Relaxed structures: MnPt

In MnPt, every Pt atom was replaced by Mg, Al or Ru. Each began in the structure of MnPt, and the atoms and the lattice relaxed within its symmetry.

MnMg (Pm-3m), spin-polarized, not the ground state, relaxed in PBEsol (GPAW) (doubtful):
{"group": "Pm-3m", "cell": {"a": 3.178}, "sites": [["Mg", "1a", 0, 0, 0], ["Mn", "1b", 0.5, 0.5, 0.5]]}

MnMg (Pm-3m), spin-polarized, not the ground state, relaxed in r2SCAN+rVV10 (our DFT code):
{"group": "Pm-3m", "cell": {"a": 3.302}, "sites": [["Mg", "1a", 0, 0, 0], ["Mn", "1b", 0.5, 0.5, 0.5]]}

MnRu (Pm-3m), spin-polarized, relaxed in PBEsol (GPAW):
{"group": "Pm-3m", "cell": {"a": 2.954}, "sites": [["Mn", "1b", 0.5, 0.5, 0.5], ["Ru", "1a", 0, 0, 0]]}

MnRu (Pm-3m), spin-polarized, relaxed in r2SCAN+rVV10 (our DFT code):
{"group": "Pm-3m", "cell": {"a": 2.984}, "sites": [["Mn", "1b", 0.5, 0.5, 0.5], ["Ru", "1a", 0, 0, 0]]}

MnAl (Pm-3m), held on the lattice of MnPt, spin-polarized, relaxed in PBEsol (GPAW):
{"group": "Pm-3m", "cell": {"a": 3.082}, "sites": [["Al", "1a", 0, 0, 0], ["Mn", "1b", 0.5, 0.5, 0.5]]}

MnAl (Pm-3m), held on the lattice of MnPt, spin-polarized, relaxed in r2SCAN+rVV10 (our DFT code) (doubtful):
{"group": "Pm-3m", "cell": {"a": 3.101}, "sites": [["Al", "1a", 0, 0, 0], ["Mn", "1b", 0.5, 0.5, 0.5]]}
